Computed properties of Sc3C2 (R-3c)

This crystal was derived from Zr3C2 (R-3c; itself made from Zr3N2 by substitution) by replacing Zr by Sc.

How was it computed?
The geometry is from r2SCAN (500 eV cutoff) under symmetry constraints. Values from the hybrid HSE06, PBEsol and the machine-learned potential PET-OMAD-S follow a separate relaxation.

Computing times, on virtual CPUs of a shared Intel Xeon server
Method | k-points | One run
r2SCAN | 7×7×7 | 71 s on 1 CPU
PBEsol | 7×7×7 | 35 s on 1 CPU
r2SCAN+SOC | 7×7×7 | 2.3 min on 1 CPU
HSE06 | 7×7×7 | 74 s on 6 CPUs
PET-OMAD-S | n/a | under 1 s on 1 CPU
One run is the wall time to compute the 10-atom cell from scratch, at fixed geometry with those k-points, plus any analysis of its bands, orbitals and charges, which differs between methods.

The formation energy's elemental references include diamond-cubic C. HSE06 tends to make a metal's bands too wide and its moments too large, so a GGA is often nearer to measurement. The density of states is a broadened average over interpolated bands, and can be 20% or more from the value at the Fermi level itself.

Where are the atoms?
The crystal is trigonal (R-3c). Its primitive cell in extended XYZ format, in Å:
10
Lattice="2.8618 1.6523 5.3729 -2.8618 1.6523 5.3729 0 -3.3045 5.3729" pbc="T T T"
C 0 0 13.638
C 0 0 10.541
C 0 0 5.578
C 0 0 2.481
Sc 1.088 1.652 9.403
Sc 0.887 -1.769 9.403
Sc -1.975 0.116 9.403
Sc 1.975 -0.116 6.716
Sc -0.887 1.769 6.716
Sc -1.088 -1.652 6.716

What does the calculation predict?
Property | r2SCAN | HSE06 | PBEsol | PET-OMAD-S
Formation energy (eV/atom) | −0.615 | −0.547 | −0.482 | −0.490
Volume per atom (Å³) | 15.24 | 15.16 | 14.86 | 14.90
Bulk modulus (GPa) | n/a | n/a | 133 | 133
Density of states at E_F (states/eV per atom) | 0.65 | 0.54 | 0.70 | n/a
Shear modulus (GPa) | n/a | n/a | 66 | 74
Debye temperature from elasticity (K) | n/a | n/a | 581 | 613
Highest phonon at Γ (cm⁻¹) | n/a | 544 | 533 | 580

It has no band gap in r2SCAN, and the states at the Fermi level are mainly Sc d. It has none in HSE06 either.

What is known of its stability?
At 0 K, PBEsol finds an imaginary vibration in a supercell of 80 atoms, which may only come from too few k-points.